Trigonal In4Bi3SbO8 from first principles

This crystal was built from InBiO2 (R-3m) by replacing 25% of the Bi by Sb in an ordered pattern.

Method
r2SCAN: meta-GGA DFT (our DFT code), gave the structure
PBEsol: plane-wave DFT (our DFT code), relaxed for itself
SevenNet-0: machine-learned potential, relaxed for itself

Computing times, on virtual CPUs of a shared AMD EPYC server
Method | k-points | One run
r2SCAN (our DFT code) | 5×5×5 | 66 s on 1 CPU
r2SCAN (VASP) | 5×5×5 | not given
PBEsol (our DFT code) | 5×5×5 | 40 s on 1 CPU
TM (VASP) | 5×5×5 | not given
HSE06 (our DFT code) | 5×5×5 | 55 s on 8 CPUs
HSEsol (our DFT code) | 5×5×5 | 62 s on 8 CPUs
SevenNet-0 | n/a | under 1 s on 1 CPU
One run is the wall time to compute the 16-atom cell from scratch, at fixed geometry with those k-points, plus any analysis of its bands, orbitals and charges, which differs between methods.

The density of states is a broadened average over interpolated bands, and can be 20% or more from the value at the Fermi level itself.

Structure
data_In4Bi3SbO8
_symmetry_space_group_name_H-M 'R-3m'
_symmetry_Int_Tables_number 166
_cell_length_a 6.676
_cell_length_b 6.676
_cell_length_c 20.582
_cell_angle_alpha 90
_cell_angle_beta 90
_cell_angle_gamma 120
loop_
_atom_site_label
_atom_site_fract_x
_atom_site_fract_y
_atom_site_fract_z
O1 0 0 0.1121
O2 0.5006 0.0011 0.1151
In1 0 0.5 0.5
In2 0 0 0.5
Sb1 0 0 0
Bi1 0 0.5 0

Properties
Method | Formation energy (eV/atom) | Volume per atom (Å³) | Bulk modulus (GPa) | Density of states within 0.4 eV of E_F (states/eV per atom)
r2SCAN | −1.344 | 16.55 | n/a | 0.17
PBEsol | −1.244 | 16.45 | 124 | 0.19
SevenNet-0 | −1.205 | 17.23 | 101 | n/a

It has no band gap in r2SCAN. It has none in HSE06 or HSEsol either. With 7×7×7 k-points in place of 5×5×5, r2SCAN gives a density of states within 0.4 eV of E_F of 0.12 states/eV per atom.

Stability
At 0 K, PBEsol finds no imaginary vibration at the zone centre, though SevenNet-0 finds it unstable, with imaginary vibration at the zone centre (down to 153i cm⁻¹). Its r2SCAN energy of mixing from InBiO2 and InSbO2 in the R-3m structure is −4 meV/atom.